Relaxed structures: CaMnRuSi2

Films of CaMnRuSi2 with (100) faces were cut to different thicknesses. Each has the bulk's composition, and bare surfaces. The in-plane lattice was held at the bulk's, and all atoms relaxed.

The (100) surface of CaMnRuSi2 (I-4m2), 4.0 Å film, spin-polarized, relaxed in r2SCAN:
10
Lattice="4.0058 0 0 0 10.4208 0 0 0 14.9867" pbc="T T F"
Mn 0 2.397 5.855
Si 2.003 0.904 6.07
Ca 2.003 5.719 6.599
Si 2.003 9.01 6.848
Ru 2.003 2.811 7.472
Ru 0 8.022 7.514
Si 0 3.8 8.139
Ca 0 0.508 8.388
Si 0 6.114 8.917
Mn 2.003 7.608 9.131

The (100) surface of CaMnRuSi2 (I-4m2), 4.0 Å film, spin-polarized, relaxed in PBEsol:
10
Lattice="3.9729 0 0 0 10.2319 0 0 0 14.9867" pbc="T T F"
Si 1.986 0.952 6.034
Mn 0 2.4 6.024
Ca 1.986 5.534 6.631
Si 1.986 8.854 6.712
Ru 0 7.839 7.399
Ru 1.986 2.723 7.588
Si 0 3.738 8.275
Ca 0 0.418 8.356
Si 0 6.068 8.952
Mn 1.986 7.516 8.963

The (100) surface of CaMnRuSi2 (I-4m2), 6.0 Å film, spin-polarized, relaxed in r2SCAN:
15
Lattice="4.0058 0 0 0 10.4208 0 0 0 16.9733" pbc="T T F"
Si 2.003 9.077 6.29
Si 2.003 1.144 6.541
Ca 2.003 5.428 6.468
Mn 0 2.457 6.64
Ru 0 7.89 6.578
Ru 2.003 2.637 8.487
Si 0 4.058 8.487
Si 0 6.516 8.487
Mn 2.003 7.871 8.487
Ca 0 10.293 8.487
Mn 0 2.457 10.333
Si 2.003 1.144 10.432
Ru 0 7.89 10.395
Ca 2.003 5.428 10.506
Si 2.003 9.077 10.684

The (100) surface of CaMnRuSi2 (I-4m2), 6.0 Å film, spin-polarized, relaxed in PBEsol:
15
Lattice="3.9729 0 0 0 10.2319 0 0 0 16.9733" pbc="T T F"
Si 1.986 8.928 6.38
Si 1.986 1.179 6.527
Ca 1.986 5.26 6.479
Ru 0 7.717 6.589
Mn 0 2.43 6.702
Ru 1.986 2.603 8.487
Si 0 3.996 8.487
Si 0 6.4 8.487
Mn 1.986 7.699 8.487
Ca 0 10.131 8.487
Mn 0 2.43 10.271
Si 1.986 1.179 10.447
Ru 0 7.717 10.384
Ca 1.986 5.26 10.494
Si 1.986 8.928 10.593

The (100) surface of CaMnRuSi2 (I-4m2), 7.9 Å film, spin-polarized, relaxed in r2SCAN:
20
Lattice="4.0058 0 0 0 10.4208 0 0 0 18.96" pbc="T T F"
Si 2.003 9.074 6.352
Si 2.003 1.126 6.451
Mn 0 2.456 6.515
Ca 2.003 5.462 6.504
Ru 0 7.892 6.742
Ru 2.003 2.635 8.375
Si 0 3.995 8.41
Ca 0 10.377 8.423
Si 0 6.467 8.615
Mn 2.003 7.832 8.559
Si 2.003 1.256 10.345
Mn 0 2.621 10.401
Ca 2.003 5.167 10.537
Si 2.003 9.205 10.55
Ru 0 7.845 10.585
Ru 2.003 2.682 12.218
Mn 2.003 7.666 12.445
Ca 0 0.251 12.456
Si 0 6.337 12.509
Si 0 3.863 12.608

The (100) surface of CaMnRuSi2 (I-4m2), 7.9 Å film, spin-polarized, relaxed in PBEsol:
20
Lattice="3.9729 0 0 0 10.2319 0 0 0 18.96" pbc="T T F"
Si 1.986 1.174 6.446
Si 1.986 8.91 6.398
Ca 1.986 5.29 6.526
Mn 0 2.455 6.594
Ru 0 7.712 6.712
Ru 1.986 2.584 8.4
Ca 0 10.193 8.417
Si 0 3.911 8.481
Mn 1.986 7.679 8.532
Si 0 6.367 8.613
Si 1.986 1.251 10.347
Mn 0 2.563 10.428
Ca 1.986 5.077 10.543
Si 1.986 9.027 10.479
Ru 0 7.7 10.56
Ru 1.986 2.596 12.248
Ca 0 0.174 12.434
Mn 1.986 7.571 12.366
Si 0 6.29 12.514
Si 0 3.794 12.562
